Monoclinic TiMo3S4Se2Te2 from first principles

This crystal was modelled from Mo2S2SeTe (Pm; itself made from MoSe2 by substitution) by replacing 25% of the Mo by Ti in an ordered pattern.

How was it computed?
Our DFT code relaxed the cell in r2SCAN+D3(BJ), with our DFT code's soft PAW datasets, plane waves to 500 eV, Gaussian smearing of 0.1 eV. A copy was also relaxed with rVV10 (our DFT code).

Computing times, on virtual CPUs of a shared Intel Xeon server
Method | k-points | One run
r2SCAN+D3(BJ) (our DFT code) | 6×6×5 | 4.8 min on 2 CPUs
r2SCAN+D3(BJ) (VASP) | 6×6×5 | not given
rVV10 (our DFT code) | 6×6×5 | 2.5 min on 2 CPUs
r2SCAN+D3(BJ)-ATM (our DFT code) | 6×6×5 | 6.1 min on 1 CPU
HSE06+D3(BJ) (our DFT code) | 4×4×3 | 5.8 min on 2 CPUs
HSEsol (our DFT code) | 4×4×3 | 5.2 min on 2 CPUs
One run is the wall time to compute the 12-atom cell from scratch, at fixed geometry with those k-points, plus any analysis of its bands, orbitals and charges, which differs between methods.

The formation energy's elemental references include the S8 molecule. The density of states is a broadened average over interpolated bands, and can be 20% or more from the value at the Fermi level itself.

Where are the atoms?
{"space_group": "Cm (No. 8)", "abc_angstrom": [11.578, 6.694, 7.374], "angles": [90, 119.83, 90], "sites": [["S", "4b", 0.3423, 0.2505, 0.7685], ["S", "4b", 0.493, 0.2512, 0.244], ["Se", "2a", 0.7495, 0, 0.2549], ["Se", "2a", 0.2458, 0, 0.2505], ["Ti", "2a", 0.3446, 0, 0.0078], ["Mo", "2a", 0.8448, 0, 0.0067], ["Mo", "4b", 0.0767, 0.2534, 0.007], ["Te", "2a", 0.0774, 0, 0.7191], ["Te", "2a", 0.5793, 0, 0.7178]]}

What does the calculation predict?
Property | Method and value
Formation energy (eV/atom) | r2SCAN+D3(BJ) gives −0.842, rVV10 gives −0.723
Volume per atom (Å³) | r2SCAN+D3(BJ) gives 20.66, rVV10 gives 21.45
Density of states within 0.4 eV of E_F (states/eV per atom) | r2SCAN+D3(BJ) gives 0.42, rVV10 gives 0.51

It has no band gap in r2SCAN+D3(BJ).